Relaxed structures: GeSc2Te4

Biaxial strain was applied to a sheet of GeSc2Te4 in its plane. Positive strain is tensile. Only the atoms relaxed in the strained cells.

A sheet of GeSc2Te4, relaxed in rev-vdW-DF2 (Quantum ESPRESSO):
7
Lattice="4.0736 0 0 -2.0368 3.5278 0 0 0 23.3576" pbc="T T F"
Te 0 0 5.922
Ge 0 2.352 7.401
Te 2.037 1.176 9.984
Sc 0 0 11.59
Te 0 2.352 13.453
Sc 2.037 1.176 15.361
Te 0 0 16.917

A sheet of GeSc2Te4, -2.4% biaxial strain in its plane, relaxed in rev-vdW-DF2 (Quantum ESPRESSO):
7
Lattice="3.9758 0 0 -1.9879 3.4431 0 0 0 23.3576" pbc="T T F"
Te 0 0 5.786
Ge 0 2.295 7.307
Te 1.988 1.148 9.954
Sc 0 0 11.598
Te 0 2.295 13.503
Sc 1.988 1.148 15.436
Te 0 0 17.044

A sheet of GeSc2Te4, -1.2% biaxial strain in its plane, relaxed in rev-vdW-DF2 (Quantum ESPRESSO):
7
Lattice="4.0247 0 0 -2.0123 3.4855 0 0 0 23.3576" pbc="T T F"
Te 0 0 5.86
Ge 0 2.324 7.359
Te 2.012 1.162 9.967
Sc 0 0 11.592
Te 0 2.324 13.475
Sc 2.012 1.162 15.396
Te 0 0 16.978

A sheet of GeSc2Te4, +1.2% biaxial strain in its plane, relaxed in rev-vdW-DF2 (Quantum ESPRESSO):
7
Lattice="4.1224 0 0 -2.0612 3.5701 0 0 0 23.3576" pbc="T T F"
Te 0 0 5.988
Ge 0 2.38 7.445
Te 2.061 1.19 10.002
Sc 0 0 11.586
Te 0 2.38 13.429
Sc 2.061 1.19 15.324
Te 0 0 16.853

A sheet of GeSc2Te4, +2.4% biaxial strain in its plane, relaxed in rev-vdW-DF2 (Quantum ESPRESSO):
7
Lattice="4.1713 0 0 -2.0857 3.6125 0 0 0 23.3576" pbc="T T F"
Te 0 0 6.04
Ge 0 2.408 7.477
Te 2.086 1.204 10.024
Sc 0 0 11.582
Te 0 2.408 13.411
Sc 2.086 1.204 15.296
Te 0 0 16.797
